Relaxed structures: InAl3Sb4

One point defect at a time was put into InAl3Sb4: Al vacancy (site 1 of 2); In-on-Al antisite (site 2 of 2); Li interstitial. The perfect cell has 32 atoms. Its lattice was held, and the atoms relaxed.

A neutral Al vacancy (site 1 of 2) in InAl3Sb4 (I-42m), 32-atom cell, relaxed in r2SCAN:
{"group": "I-4", "cell": {"a": 8.864, "c": 25.049}, "sites": [["Al", "2a", 0, 0, 0], ["Al", "2c", 0, 0.5, 0.25], ["Al", "2d", 0, 0.5, 0.75], ["Al", "4e", 0, 0, 0.2486], ["Al", "4f", 0, 0.5, 0.0008], ["Al", "8g", 0.2431, 0.7519, 0.6223], ["In", "8g", 0.2423, 0.2481, 0.6226], ["Sb", "8g", 0.0097, 0.7503, 0.061], ["Sb", "8g", 0.0098, 0.7614, 0.5533], ["Sb", "8g", 0.0106, 0.2527, 0.812], ["Sb", "8g", 0.0108, 0.2485, 0.3107]]}

A neutral Al vacancy (site 1 of 2) in InAl3Sb4 (I-42m), 32-atom cell, relaxed in PBEsol:
{"group": "I-4", "cell": {"a": 8.829, "c": 24.953}, "sites": [["Al", "2a", 0, 0, 0], ["Al", "2c", 0, 0.5, 0.25], ["Al", "2d", 0, 0.5, 0.75], ["Al", "4e", 0, 0, 0.2469], ["Al", "4f", 0, 0.5, 0.5013], ["Al", "8g", 0.2399, 0.7547, 0.621], ["In", "8g", 0.2391, 0.2469, 0.6215], ["Sb", "8g", 0.0091, 0.7745, 0.5495], ["Sb", "8g", 0.0094, 0.7485, 0.0607], ["Sb", "8g", 0.0101, 0.2471, 0.3105], ["Sb", "8g", 0.0111, 0.2548, 0.8137]]}

A neutral In-on-Al antisite (site 2 of 2) in InAl3Sb4 (I-42m), 32-atom cell, relaxed in r2SCAN:
{"group": "I-4m2", "cell": {"a": 8.864, "c": 25.049}, "sites": [["Al", "2b", 0, 0, 0.5], ["Al", "2c", 0, 0.5, 0.25], ["Al", "2d", 0, 0.5, 0.75], ["Al", "16j", 0.2474, 0.2478, 0.6259], ["In", "2a", 0, 0, 0], ["In", "4e", 0, 0, 0.2478], ["In", "4f", 0, 0.5, 0.5001], ["Sb", "8i", 0, 0.2391, 0.5645], ["Sb", "8i", 0, 0.2493, 0.068], ["Sb", "8i", 0, 0.2577, 0.3131], ["Sb", "8i", 0, 0.2622, 0.8152]]}

A neutral In-on-Al antisite (site 2 of 2) in InAl3Sb4 (I-42m), 32-atom cell, relaxed in PBEsol:
{"group": "I-4m2", "cell": {"a": 8.829, "c": 24.953}, "sites": [["Al", "2b", 0, 0, 0.5], ["Al", "2c", 0, 0.5, 0.25], ["Al", "2d", 0, 0.5, 0.75], ["Al", "16j", 0.2473, 0.2478, 0.6259], ["In", "2a", 0, 0, 0], ["In", "4e", 0, 0, 0.2477], ["In", "4f", 0, 0.5, 0.5001], ["Sb", "8i", 0, 0.2394, 0.5644], ["Sb", "8i", 0, 0.2493, 0.0679], ["Sb", "8i", 0, 0.2574, 0.313], ["Sb", "8i", 0, 0.262, 0.8152]]}

A neutral Li interstitial in InAl3Sb4 (I-42m), 32-atom cell, relaxed in r2SCAN:
{"group": "F222", "cell": {"a": 12.536, "b": 12.536, "c": 25.049}, "sites": [["Al", "8f", 0, 0.2474, 0.5], ["Al", "8g", 0, 0, 0.1266], ["Al", "8g", 0, 0, 0.375], ["Al", "8h", 0.25, 0.25, 0.1255], ["Al", "8h", 0.25, 0.25, 0.6273], ["Al", "8i", 0.25, 0.0004, 0.75], ["In", "8e", 0.2458, 0, 0.5], ["In", "8j", 0.0004, 0.25, 0.25], ["Li", "4a", 0, 0, 0], ["Sb", "16k", 0.1193, 0.1313, 0.4346], ["Sb", "16k", 0.1204, 0.1321, 0.9345], ["Sb", "16k", 0.1298, 0.1189, 0.6855], ["Sb", "16k", 0.1311, 0.1194, 0.1855]]}

A neutral Li interstitial in InAl3Sb4 (I-42m), 32-atom cell, relaxed in PBEsol:
{"group": "F222", "cell": {"a": 12.487, "b": 12.487, "c": 24.953}, "sites": [["Al", "8f", 0, 0.2476, 0.5], ["Al", "8g", 0, 0, 0.1264], ["Al", "8g", 0, 0, 0.3753], ["Al", "8h", 0.25, 0.25, 0.1256], ["Al", "8h", 0.25, 0.25, 0.6277], ["Al", "8i", 0.25, 0.0004, 0.75], ["In", "8e", 0.2465, 0, 0.5], ["In", "8j", 0.0006, 0.25, 0.25], ["Li", "4a", 0, 0, 0], ["Sb", "16k", 0.1197, 0.1312, 0.4347], ["Sb", "16k", 0.1207, 0.1322, 0.9344], ["Sb", "16k", 0.1293, 0.1189, 0.6856], ["Sb", "16k", 0.1309, 0.1196, 0.1855]]}
